Relaxed structures: Ta3Pd

In Ta3Pd, one Pd atom in 8 was replaced by Zn or Au. All runs used one cell of 32 atoms, in which the atoms and the lattice relaxed.

Ta3Pd (Pm-3n), relaxed in r2SCAN+D3(BJ)-ATM:
{"group": "Pm-3n", "cell": {"a": 5.152}, "sites": [["Pd", "2a", 0, 0, 0], ["Ta", "6c", 0, 0.5, 0.25]]}

Ta3Pd (Pm-3n), relaxed in HSE12:
{"group": "Pm-3n", "cell": {"a": 5.16}, "sites": [["Pd", "2a", 0, 0, 0], ["Ta", "6c", 0, 0.5, 0.25]]}

Zn substituting for Pd in Ta3Pd (Pm-3n), 1 in 8, relaxed in r2SCAN:
{"group": "Im-3", "cell": {"a": 10.322}, "sites": [["Pd", "6b", 0, 0, 0.5], ["Pd", "8c", 0.25, 0.25, 0.25], ["Ta", "24g", 0, 0.2456, 0.1265], ["Ta", "24g", 0, 0.2524, 0.3761], ["Zn", "2a", 0, 0, 0]]}

Zn substituting for Pd in Ta3Pd (Pm-3n), 1 in 8, relaxed in PBEsol:
{"group": "Im-3", "cell": {"a": 10.261}, "sites": [["Pd", "6b", 0, 0, 0.5], ["Pd", "8c", 0.25, 0.25, 0.25], ["Ta", "24g", 0, 0.2461, 0.1263], ["Ta", "24g", 0, 0.2525, 0.3758], ["Zn", "2a", 0, 0, 0]]}

Zn substituting for Pd in Ta3Pd (Pm-3n), 1 in 8, relaxed in HSE06:
{"group": "Im-3", "cell": {"a": 10.324}, "sites": [["Pd", "6b", 0, 0, 0.5], ["Pd", "8c", 0.25, 0.25, 0.25], ["Ta", "24g", 0, 0.2445, 0.1271], ["Ta", "24g", 0, 0.2528, 0.3768], ["Zn", "2a", 0, 0, 0]]}

Zn substituting for Pd in Ta3Pd (Pm-3n), 1 in 8, relaxed in HSE12:
{"group": "Im-3", "cell": {"a": 10.322}, "sites": [["Pd", "6b", 0, 0, 0.5], ["Pd", "8c", 0.25, 0.25, 0.25], ["Ta", "24g", 0, 0.2437, 0.1275], ["Ta", "24g", 0, 0.2529, 0.3774], ["Zn", "2a", 0, 0, 0]]}

Au substituting for Pd in Ta3Pd (Pm-3n), 1 in 8, relaxed in r2SCAN:
{"group": "Im-3", "cell": {"a": 10.341}, "sites": [["Au", "2a", 0, 0, 0], ["Pd", "6b", 0, 0, 0.5], ["Pd", "8c", 0.25, 0.25, 0.25], ["Ta", "24g", 0, 0.2501, 0.3753], ["Ta", "24g", 0, 0.2515, 0.1256]]}

Au substituting for Pd in Ta3Pd (Pm-3n), 1 in 8, relaxed in PBEsol:
{"group": "Im-3", "cell": {"a": 10.279}, "sites": [["Au", "2a", 0, 0, 0], ["Pd", "6b", 0, 0, 0.5], ["Pd", "8c", 0.25, 0.25, 0.25], ["Ta", "24g", 0, 0.2501, 0.3752], ["Ta", "24g", 0, 0.2516, 0.1256]]}

Au substituting for Pd in Ta3Pd (Pm-3n), 1 in 8, relaxed in r2SCAN+D3(BJ)-ATM:
{"group": "Im-3", "cell": {"a": 10.316}, "sites": [["Au", "2a", 0, 0, 0], ["Pd", "6b", 0, 0, 0.5], ["Pd", "8c", 0.25, 0.25, 0.25], ["Ta", "24g", 0, 0.2501, 0.3753], ["Ta", "24g", 0, 0.2515, 0.1256]]}

Au substituting for Pd in Ta3Pd (Pm-3n), 1 in 8, relaxed in HSE06:
{"group": "Im-3", "cell": {"a": 10.339}, "sites": [["Au", "2a", 0, 0, 0], ["Pd", "6b", 0, 0, 0.5], ["Pd", "8c", 0.25, 0.25, 0.25], ["Ta", "24g", 0, 0.2502, 0.3755], ["Ta", "24g", 0, 0.2513, 0.1258]]}

Au substituting for Pd in Ta3Pd (Pm-3n), 1 in 8, relaxed in HSE12:
{"group": "Im-3", "cell": {"a": 10.334}, "sites": [["Au", "2a", 0, 0, 0], ["Pd", "6b", 0, 0, 0.5], ["Pd", "8c", 0.25, 0.25, 0.25], ["Ta", "24g", 0, 0.2504, 0.3758], ["Ta", "24g", 0, 0.251, 0.1261]]}
